Relaxed structures: MgHg2STe2

In MgHg2STe2, a fraction x of the Te atoms was replaced by Se. Every composition used one cell of 12 atoms with 4 of these sites, and the atoms and the lattice relaxed.

MgHg2STe2 (Cm), relaxed in PBEsol (VASP):
{"group": "Cm", "cell": {"a": 7.648, "b": 4.434, "c": 10.801, "beta": 90.17}, "sites": [["Hg", "2a", 0.1666, 0.5, 0.332], ["Hg", "2a", 0.3335, 0, 0.692], ["Mg", "2a", 0.4996, 0.5, 0.9722], ["S", "2a", 0.3331, 0, 0.93], ["Te", "2a", 0.0001, 0, 0.2327], ["Te", "2a", 0.167, 0.5, 0.5911]]}

MgHg2STe2 (Cm), relaxed in r2SCAN (VASP):
{"group": "Cm", "cell": {"a": 7.689, "b": 4.45, "c": 10.929, "beta": 90.11}, "sites": [["Hg", "2a", 0.1668, 0.5, 0.3322], ["Hg", "2a", 0.3336, 0, 0.6919], ["Mg", "2a", 0.4997, 0.5, 0.9741], ["S", "2a", 0.3331, 0, 0.9294], ["Te", "2a", 0, 0, 0.2318], ["Te", "2a", 0.1668, 0.5, 0.5906]]}

MgHg2STe2 (Cm), relaxed in r2SCAN-L (VASP):
{"group": "Cm", "cell": {"a": 7.691, "b": 4.444, "c": 11.042, "beta": 90.08}, "sites": [["Hg", "2a", 0.1661, 0.5, 0.3324], ["Hg", "2a", 0.3337, 0, 0.6947], ["Mg", "2a", 0.0007, 0, 0.9745], ["S", "2a", 0.3336, 0, 0.9307], ["Te", "2a", 0.1666, 0.5, 0.5896], ["Te", "2a", 0.4993, 0.5, 0.2281]]}

MgHg2STeSe (Cm), relaxed in r2SCAN (VASP):
{"group": "Cm", "cell": {"a": 22.622, "b": 4.359, "c": 7.474, "beta": 108.93}, "sites": [["Hg", "2a", 0.1496, 0, 0.4942], ["Hg", "2a", 0.1802, 0.5, 0.0157], ["Hg", "2a", 0.343, 0.5, 0.5088], ["Hg", "2a", 0.3452, 0, 0.0023], ["Mg", "2a", 0.4872, 0.5, 0.9839], ["Mg", "2a", 0.4935, 0, 0.497], ["S", "2a", 0.4637, 0.5, 0.6276], ["S", "2a", 0.4663, 0, 0.1343], ["Se", "2a", 0.1147, 0.5, 0.6338], ["Se", "2a", 0.3021, 0.5, 0.1296], ["Te", "2a", 0.1184, 0, 0.1061], ["Te", "2a", 0.2861, 0, 0.6167]]}

MgHg2STeSe (Cm), relaxed in r2SCAN-L (VASP):
{"group": "Cm", "cell": {"a": 22.809, "b": 4.358, "c": 7.445, "beta": 108.57}, "sites": [["Hg", "2a", 0.1419, 0, 0.4894], ["Hg", "2a", 0.186, 0.5, 0.031], ["Hg", "2a", 0.3442, 0.5, 0.5195], ["Hg", "2a", 0.347, 0, 0.993], ["Mg", "2a", 0.4886, 0.5, 0.9806], ["Mg", "2a", 0.4924, 0, 0.4928], ["S", "2a", 0.4639, 0.5, 0.6254], ["S", "2a", 0.468, 0, 0.1309], ["Se", "2a", 0.1116, 0.5, 0.642], ["Se", "2a", 0.3063, 0.5, 0.134], ["Te", "2a", 0.1183, 0, 0.1013], ["Te", "2a", 0.2819, 0, 0.6101]]}

MgHg2SSe2 (Cm), relaxed in PBEsol (VASP):
{"group": "Cm", "cell": {"a": 7.334, "b": 4.247, "c": 10.321, "beta": 90.14}, "sites": [["Hg", "2a", 0.1669, 0.5, 0.3296], ["Hg", "2a", 0.3334, 0, 0.6818], ["Mg", "2a", 0.4996, 0.5, 0.986], ["S", "2a", 0.3331, 0, 0.9298], ["Se", "2a", 0.0002, 0, 0.2366], ["Se", "2a", 0.1667, 0.5, 0.5861]]}

MgHg2SSe2 (Cm), relaxed in r2SCAN (VASP):
{"group": "Cm", "cell": {"a": 7.361, "b": 4.257, "c": 10.427, "beta": 90.09}, "sites": [["Hg", "2a", 0.167, 0.5, 0.33], ["Hg", "2a", 0.3335, 0, 0.6825], ["Mg", "2a", 0.4996, 0.5, 0.9872], ["S", "2a", 0.333, 0, 0.9299], ["Se", "2a", 0.0002, 0, 0.2348], ["Se", "2a", 0.1667, 0.5, 0.5855]]}
